Relaxed structures: MgRhCo2C

In MgRhCo2C, every Mg atom was replaced by Li, Zn, Cd or In. Each began in the structure of MgRhCo2C, and the atoms and the lattice relaxed within its symmetry.

MgRhCo2C (P4/mmm), spin-polarized, relaxed in rSCAN (VASP) (doubtful):
{"group": "P4/mmm", "cell": {"a": 3.803, "c": 4.011}, "sites": [["C", "1d", 0.5, 0.5, 0.5], ["Co", "2e", 0, 0.5, 0.5], ["Mg", "1a", 0, 0, 0], ["Rh", "1c", 0.5, 0.5, 0]]}

LiRhCo2C (P4/mmm), spin-polarized, relaxed in rSCAN (VASP) (doubtful):
{"group": "P4/mmm", "cell": {"a": 3.775, "c": 3.986}, "sites": [["C", "1d", 0.5, 0.5, 0.5], ["Co", "2e", 0, 0.5, 0.5], ["Li", "1a", 0, 0, 0], ["Rh", "1c", 0.5, 0.5, 0]]}

ZnRhCo2C (P4/mmm), spin-polarized, relaxed in rSCAN (VASP) (doubtful):
{"group": "P4/mmm", "cell": {"a": 3.756, "c": 3.981}, "sites": [["C", "1d", 0.5, 0.5, 0.5], ["Co", "2e", 0, 0.5, 0.5], ["Rh", "1c", 0.5, 0.5, 0], ["Zn", "1a", 0, 0, 0]]}

CdRhCo2C (P4/mmm), spin-polarized, relaxed in rSCAN (VASP) (doubtful):
{"group": "P4/mmm", "cell": {"a": 3.885, "c": 4.033}, "sites": [["C", "1d", 0.5, 0.5, 0.5], ["Cd", "1a", 0, 0, 0], ["Co", "2e", 0, 0.5, 0.5], ["Rh", "1c", 0.5, 0.5, 0]]}

InRhCo2C (P4/mmm), relaxed in rSCAN (VASP) (doubtful: a missing or small moment may come from starting with too little spin, or none):
{"group": "P4/mmm", "cell": {"a": 3.813, "c": 4.084}, "sites": [["C", "1d", 0.5, 0.5, 0.5], ["Co", "2e", 0, 0.5, 0.5], ["In", "1a", 0, 0, 0], ["Rh", "1c", 0.5, 0.5, 0]]}

InRhCo2C (P4/mmm), held on the lattice of MgRhCo2C, spin-polarized, relaxed in PBEsol (VASP):
{"group": "P4/mmm", "cell": {"a": 3.749, "c": 4.002}, "sites": [["C", "1d", 0.5, 0.5, 0.5], ["Co", "2e", 0, 0.5, 0.5], ["In", "1a", 0, 0, 0], ["Rh", "1c", 0.5, 0.5, 0]]}

InRhCo2C (P4/mmm), held on the lattice of MgRhCo2C, spin-polarized, relaxed in rSCAN (VASP) (doubtful):
{"group": "P4/mmm", "cell": {"a": 3.803, "c": 4.011}, "sites": [["C", "1d", 0.5, 0.5, 0.5], ["Co", "2e", 0, 0.5, 0.5], ["In", "1a", 0, 0, 0], ["Rh", "1c", 0.5, 0.5, 0]]}
